Relaxed structures: CdHg4S2Se3

One point defect at a time was put into CdHg4S2Se3: Hg vacancy (site 1 of 4); Cd-on-Hg antisite (site 2 of 4); Hg interstitial. The perfect cell has 30 atoms. Its lattice was held, and the atoms relaxed.

A neutral Hg vacancy (site 1 of 4) in CdHg4S2Se3 (Imm2), 30-atom cell, relaxed in r2SCAN:
29
Lattice="4.3037 4.3027 0 4.3037 -8.6054 0 -2.1519 -2.1513 -15.104" pbc="T T T"
Se 2.152 -8.605 -13.664
Se 2.139 -4.32 -13.672
Se 2.165 0.017 -13.672
Hg 2.149 -6.454 -12.059
Hg 2.152 -2.151 -12.109
Hg 2.155 2.152 -12.059
Se 4.304 -6.454 -10.46
Se 0.011 -2.157 -10.466
Se 4.293 -2.146 -10.466
Hg 4.258 -4.295 -8.829
Hg 0.046 -0.008 -8.829
Hg 4.304 0 -8.804
S 6.456 -4.303 -7.474
S 2.146 -4.301 -7.405
S 2.158 -0.001 -7.405
Hg 2.076 -6.496 -5.922
Hg 2.227 2.194 -5.922
Hg 2.152 -2.151 -5.78
S 4.304 -6.454 -4.611
S 4.313 -2.11 -4.523
S 4.295 2.11 -4.523
Hg 4.177 -4.254 -3.175
Hg 0.126 -0.049 -3.175
Se 1.959 -4.306 -1.737
Se 6.456 -4.303 -1.654
Se 2.344 0.004 -1.737
Cd 2.152 -2.151 -0.236
Cd 6.459 -2.086 -0.171
Cd 2.149 2.086 -0.171

A neutral Hg vacancy (site 1 of 4) in CdHg4S2Se3 (Imm2), 30-atom cell, relaxed in PBEsol:
29
Lattice="4.2666 4.2656 0 4.2666 -8.5312 0 -2.1333 -2.1328 -14.981" pbc="T T T"
Se 2.133 -8.531 -13.562
Se 2.116 -4.283 -13.566
Se 2.151 0.017 -13.566
Hg 2.133 -6.4 -11.967
Hg 2.133 -2.133 -12.012
Hg 2.134 2.134 -11.967
Se 4.267 -6.398 -10.372
Se 0.01 -2.135 -10.38
Se 4.257 -2.131 -10.38
Hg 4.231 -4.26 -8.751
Hg 0.035 -0.006 -8.751
Hg 4.267 0 -8.74
S 6.4 -4.266 -7.391
S 2.127 -4.265 -7.338
S 2.14 -0.001 -7.338
Hg 2.052 -6.432 -5.863
Hg 2.215 2.167 -5.863
Hg 2.133 -2.133 -5.756
S 4.267 -6.398 -4.562
S 4.267 -2.086 -4.466
S 4.266 2.086 -4.466
Hg 4.144 -4.225 -3.138
Hg 0.123 -0.041 -3.138
Se 1.903 -4.267 -1.752
Se 2.364 0.001 -1.752
Se 6.4 -4.266 -1.634
Cd 2.133 -2.133 -0.251
Cd 6.399 -2.051 -0.177
Cd 2.134 2.051 -0.177

A neutral Cd-on-Hg antisite (site 2 of 4) in CdHg4S2Se3 (Imm2), 30-atom cell, relaxed in r2SCAN:
30
Lattice="4.3037 4.3027 0 4.3037 -8.6054 0 -2.1519 -2.1513 -15.104" pbc="T T T"
Se 2.151 -8.604 -13.621
Se 2.152 -4.303 -13.621
Se 2.153 -0.001 -13.621
Hg 2.149 -6.453 -12.033
Hg 2.155 -2.152 -12.033
Hg 2.152 2.151 -12.036
Se 4.303 -6.456 -10.458
Se 4.304 -2.151 -10.451
Se 0.001 -2.149 -10.458
Hg 4.31 -4.306 -8.875
Hg 0 0 -8.874
Hg 4.297 0.004 -8.875
S 2.152 -4.303 -7.456
S 6.457 -4.317 -7.443
S 2.151 0.014 -7.443
Hg 2.152 -6.454 -6.034
Hg 2.151 -2.151 -6.034
Cd 2.152 2.151 -6.035
S 4.319 -6.455 -4.627
S 4.304 -2.151 -4.615
S 4.289 2.152 -4.627
Hg 4.306 -4.309 -3.196
Hg 0 0 -3.199
Hg 4.301 0.007 -3.196
Se 2.152 -4.303 -1.617
Se 6.458 -4.302 -1.612
Se 2.149 0 -1.612
Cd 2.152 -2.153 -0.068
Cd 6.455 -2.15 -0.068
Cd 2.152 2.151 -0.066

A neutral Cd-on-Hg antisite (site 2 of 4) in CdHg4S2Se3 (Imm2), 30-atom cell, relaxed in PBEsol:
30
Lattice="4.2666 4.2656 0 4.2666 -8.5312 0 -2.1333 -2.1328 -14.981" pbc="T T T"
Se 2.132 -8.53 -13.509
Se 2.133 -4.266 -13.509
Se 2.134 -0.001 -13.509
Hg 2.13 -6.398 -11.935
Hg 2.137 -2.133 -11.935
Hg 2.133 2.133 -11.938
Se 4.266 -6.401 -10.372
Se 0.001 -2.13 -10.372
Se 4.267 -2.133 -10.365
Hg 4.272 -4.271 -8.8
Hg 0 0 -8.797
Hg 4.261 0.005 -8.8
S 2.133 -4.266 -7.394
S 6.401 -4.279 -7.384
S 2.133 0.013 -7.384
Hg 2.134 -6.399 -5.985
Hg 2.132 -2.132 -5.985
Cd 2.133 2.133 -5.986
S 4.28 -6.399 -4.589
S 4.267 -2.133 -4.578
S 4.253 2.133 -4.589
Hg 4.271 -4.271 -3.172
Hg 0 0 -3.176
Hg 4.263 0.005 -3.172
Se 2.133 -4.266 -1.606
Se 6.403 -4.265 -1.601
Se 2.13 0 -1.601
Cd 2.134 -2.135 -0.068
Cd 6.399 -2.131 -0.068
Cd 2.133 2.133 -0.066

A neutral Hg interstitial in CdHg4S2Se3 (Imm2), 30-atom cell, relaxed in r2SCAN:
31
Lattice="4.3037 4.3027 0 4.3037 -8.6054 0 -2.1519 -2.1513 -15.104" pbc="T T T"
Se 2.112 -8.378 -13.805
Se 2.119 0.111 -13.759
Se 2.175 -4.002 -13.661
Hg 5.991 -6.339 -12.38
Hg 1.667 -6.078 -12.252
Hg 1.843 -1.774 -11.962
Hg 2.17 -8.543 -10.539
Se 4.076 -6.573 -10.507
Se 4.052 -2.142 -10.489
Se -0.164 -2.314 -10.441
Hg 0.347 -4.454 -8.916
Hg 4.292 -4.506 -8.736
Hg 0.284 -0.366 -8.7
S 2.349 0.084 -7.451
S 6.576 -4.267 -7.379
S 2.252 -4.268 -7.319
Hg 6.373 -6.405 -6.005
Hg 2.197 -1.995 -5.983
Hg 2.153 -6.494 -5.927
S 4.312 2.188 -4.68
S 4.312 -6.414 -4.554
S 4.317 -2.1 -4.569
Hg 4.232 -4.261 -3.177
Hg -0.015 -0.028 -3.237
Hg 4.307 0.094 -3.238
Se 6.439 -4.222 -1.687
Se 2.14 0.064 -1.683
Se 2.102 -4.183 -1.614
Cd 6.411 -6.387 -0.21
Cd 6.414 -2.089 -0.187
Cd 2.223 -2.03 -0.111

A neutral Hg interstitial in CdHg4S2Se3 (Imm2), 30-atom cell, relaxed in PBEsol:
31
Lattice="4.2666 4.2656 0 4.2666 -8.5312 0 -2.1333 -2.1328 -14.981" pbc="T T T"
Se 2.098 -8.457 -13.681
Se 2.129 -4.056 -13.606
Se 2.09 -0.002 -13.626
Hg 1.944 -6.182 -12.206
Hg 6.269 -6.457 -12.132
Hg 2.031 -1.995 -11.877
Hg 2.115 -8.465 -10.442
Se 4.137 -6.424 -10.418
Se -0.059 -2.189 -10.377
Se 4.172 -2.029 -10.402
Hg 4.334 0.005 -8.77
Hg 4.107 -4.255 -8.739
Hg 0.147 -0.098 -8.657
S 2.114 -4.225 -7.295
S 6.395 -4.222 -7.336
S 2.2 0.069 -7.327
Hg 2.135 -6.413 -5.922
Hg 6.345 -6.306 -5.925
Hg 2.126 -2.056 -5.924
S 4.259 -2.07 -4.57
S 4.246 2.177 -4.592
S 4.246 -6.35 -4.538
Hg 4.256 -8.512 -3.19
Hg 4.204 -4.2 -3.19
Hg 4.247 0.061 -3.197
Se 6.367 -4.198 -1.682
Se 2.093 -4.173 -1.631
Se 2.117 0.059 -1.65
Cd 6.359 -6.319 -0.189
Cd 6.375 -2.077 -0.192
Cd 2.127 -2.047 -0.122
